GaAl2BSb4 (Pmm2)

GaAl2BSb4 was derived from GaAl2BN4 (Pm; itself made from BN by substitution) by replacing N by Sb.

Structure relaxed by PBEsol in the program VASP. Also run on that structure: G0W0@PBE (VASP). Relaxed separately: the machine-learned potential MACE-MPA-0.

Computing times, on virtual CPUs of a shared Intel Xeon server
Method | k-points | One run
PBEsol (VASP) | 6×6×2 | not given
HSE06 (PySCF) | 3×3×1 | 33 min on 1 CPU
G0W0@PBE (VASP) | 3×3×1 | not given
MACE-MPA-0 | n/a | under 1 s on 1 CPU
One run is the wall time to compute the 8-atom cell from scratch, at fixed geometry with those k-points, plus any analysis of its bands, orbitals and charges, which differs between methods.

The G0W0@PBE gap is rough, as its k-mesh is coarse. The hardness isn't simulated, but is estimated as 0.151 times the shear modulus, by Teter's empirical rule. In tests on known covalent crystals, that was typically within 20% of the measured hardness, and at times 50% off. It leaves out the hardening of real samples by alloying, dopants and other defects.

The crystal is orthorhombic (Pmm2). Its primitive cell in extended XYZ format, in Å:
8
Lattice="-4.0855 0 -0.8455 0 4.1572 0 2.4359 0 -11.7709" pbc="T T T"
B 0.166 2.079 -9.399
Sb -0.079 0 -8.215
Sb -2.76 2.079 -5.553
Sb -1.369 0 -1.981
Sb -1.63 2.079 -11.012
Al -3.736 0 -0.836
Al -1.042 2.079 -3.561
Ga -2.441 0 -7.097

Al has 4 Sb at 2.63 to 2.64 Å; Ga has 4 Sb at 2.61 Å; B has 4 Sb at 2.40 to 2.41 Å.

Property | PBEsol | G0W0@PBE | MACE-MPA-0
Band gap (eV) | 0.10 | 0.56 | n/a
Formation energy (eV/atom) | 0.129 | n/a | 0.058
Volume per atom (Å³) | 26.06 | n/a | 26.75
Bulk modulus (GPa) | 61 | n/a | 57
Vickers hardness estimate (GPa) | 4.9 | n/a | 3.6
Shear modulus (GPa) | 32 | n/a | 24

The PBEsol gap is so narrow that the bands may be crossed or inverted.

At 0 K, PBEsol finds no imaginary vibration at the zone centre. In PBEsol it is unstable against its elements.